Relaxed structures: TaTiVSnS8

In TaTiVSnS8, every Sn atom was replaced by Zr, Hf or W. Each began in the structure of TaTiVSnS8, and the atoms and the lattice relaxed within its symmetry.

TaTiVZrS8 (P2/m), spin-polarized, relaxed in rev-vdW-DF2 (VASP):
{"group": "P2/m", "cell": {"a": 5.946, "b": 3.429, "c": 11.471, "beta": 90.21}, "sites": [["S", "2m", 0.3208, 0, 0.1315], ["S", "2m", 0.3398, 0, 0.623], ["S", "2n", 0.1531, 0.5, 0.8726], ["S", "2n", 0.1711, 0.5, 0.373], ["Ta", "1c", 0, 0, 0.5], ["Ti", "1a", 0, 0, 0], ["V", "1h", 0.5, 0.5, 0.5], ["Zr", "1e", 0.5, 0.5, 0]]}

TaTiVHfS8 (P2/m), spin-polarized, relaxed in rev-vdW-DF2 (VASP):
{"group": "P2/m", "cell": {"a": 5.925, "b": 3.42, "c": 11.486, "beta": 90.15}, "sites": [["Hf", "1e", 0.5, 0.5, 0], ["S", "2m", 0.3234, 0, 0.1302], ["S", "2m", 0.34, 0, 0.6232], ["S", "2n", 0.1559, 0.5, 0.8731], ["S", "2n", 0.1715, 0.5, 0.3728], ["Ta", "1c", 0, 0, 0.5], ["Ti", "1a", 0, 0, 0], ["V", "1h", 0.5, 0.5, 0.5]]}

TaTiVWS8 (P2/m), spin-polarized, unstable to distortion according to a learned potential, relaxed in rev-vdW-DF2 (VASP):
{"group": "P2/m", "cell": {"a": 5.704, "b": 3.296, "c": 11.591, "beta": 90.02}, "sites": [["S", "2m", 0.3332, 0, 0.8699], ["S", "2m", 0.3425, 0, 0.3736], ["S", "2n", 0.1667, 0.5, 0.1288], ["S", "2n", 0.1746, 0.5, 0.6307], ["Ta", "1c", 0, 0, 0.5], ["Ti", "1a", 0, 0, 0], ["V", "1h", 0.5, 0.5, 0.5], ["W", "1e", 0.5, 0.5, 0]]}
